Relaxed structures: NbWS4

A uniaxial stress strained a sheet of NbWS4 in its plane, at right angles to a shortest lattice vector. Positive strain is tensile. The atoms and the rest of the lattice relaxed, so that the only stress is the imposed one.

A sheet of NbWS4, -2% uniaxial strain in its plane, at right angles to a shortest lattice vector, relaxed in PBEsol (GPAW):
6
Lattice="5.4987 0 0 0 3.2501 0 0 0 16.1501" pbc="T T F"
S 3.636 0 6.532
S 0.938 1.625 6.499
Nb 0.034 0 8.074
W 2.731 1.625 8.074
S 3.636 0 9.615
S 0.938 1.625 9.649

A sheet of NbWS4, -1% uniaxial strain in its plane, at right angles to a shortest lattice vector, relaxed in PBEsol (GPAW):
6
Lattice="5.5548 0 0 0 3.2406 0 0 0 16.1501" pbc="T T F"
S 3.674 0 6.536
S 0.95 1.62 6.504
Nb 0.029 0 8.074
W 2.757 1.62 8.074
S 3.674 0 9.611
S 0.95 1.62 9.644

A sheet of NbWS4, +1% uniaxial strain in its plane, at right angles to a shortest lattice vector, relaxed in PBEsol (GPAW):
6
Lattice="5.6671 0 0 0 3.2232 0 0 0 16.1501" pbc="T T F"
S 3.749 0 6.545
S 0.975 1.612 6.513
Nb 0.022 0 8.074
W 2.808 1.612 8.074
S 3.749 0 9.602
S 0.975 1.612 9.634

A sheet of NbWS4, +2% uniaxial strain in its plane, at right angles to a shortest lattice vector, relaxed in PBEsol (GPAW):
6
Lattice="5.7232 0 0 0 3.2153 0 0 0 16.1501" pbc="T T F"
S 3.786 0 6.549
S 0.988 1.608 6.518
Nb 0.019 0 8.074
W 2.834 1.608 8.074
S 3.786 0 9.598
S 0.988 1.608 9.63

A sheet of NbWS4, +2% uniaxial strain in its plane, at right angles to a shortest lattice vector, other dimensions held, relaxed in PBEsol (GPAW):
6
Lattice="5.7232 0 0 0 3.2315 0 0 0 16.1501" pbc="T T F"
S 0.987 1.616 6.521
S 3.785 0 6.552
Nb 0.021 0 8.074
W 2.835 1.616 8.074
S 3.785 0 9.595
S 0.987 1.616 9.627
